HgAsP (C2)

The starting structure is a calculated one from the Alexandria database (agm002120669).

PBEsol: plane-wave DFT (VASP), gave the structure
HSE06: hybrid DFT (VASP), at the PBEsol geometry
HSEsol: hybrid DFT (VASP), at the PBEsol geometry

Computing times, on virtual CPUs of a shared AMD EPYC server
Method | k-points | One run
PBEsol (VASP) | 9×9×6 | not given
r2SCAN (GPAW) | 9×9×6 | 3.6 min on 8 CPUs
HSE06 (VASP) | 8×8×6 | not given
HSEsol (VASP) | 8×8×6 | not given
One run is the wall time to compute the 6-atom cell from scratch, at fixed geometry with those k-points, plus any analysis of its bands, orbitals and charges, which differs between methods. HSE06 (VASP) takes its exact exchange from every second k-point along each axis. HSEsol (VASP) takes its exact exchange from every second k-point along each axis.

A machine-learned potential finds that this structure, once disturbed, distorts and gains at least 8 meV per atom. The formation energy's elemental references include orthorhombic P. HSE06 tends to make a metal's bands too wide and its moments too large, so a GGA is often nearer to measurement. HSEsol tends to make a metal's bands too wide and its moments too large, so a GGA is often nearer to measurement. HSEsol is HSE06's screened hybrid on PBEsol in place of PBE. The density of states is a broadened average over interpolated bands, and can be 20% or more from the value at the Fermi level itself.

data_HgAsP
_symmetry_space_group_name_H-M 'C2'
_symmetry_Int_Tables_number 5
_cell_length_a 6.994
_cell_length_b 5.534
_cell_length_c 6.856
_cell_angle_alpha 90
_cell_angle_beta 104.41
_cell_angle_gamma 90
loop_
_atom_site_label
_atom_site_fract_x
_atom_site_fract_y
_atom_site_fract_z
P1 0.0968 0.1639 0.8892
As1 0.4006 0.0949 0.1379
Hg1 0.233 0.1287 0.5009

Property | Method and value
Formation energy (eV/atom) | PBEsol gives 0.092
Volume per atom (Å³) | PBEsol gives 21.42
Density of states at E_F (states/eV per atom) | PBEsol gives 0.31, HSE06 gives 0.23, HSEsol gives 0.24

It has no band gap in PBEsol. It has none in HSE06 or HSEsol either. r2SCAN-L in the program VASP has no result, as its relaxation didn't settle in 14 steps. The machine-learned potential PET-OMat-S has no result, as it relaxes the parent to another structure.

In PBEsol it is unstable against its elements.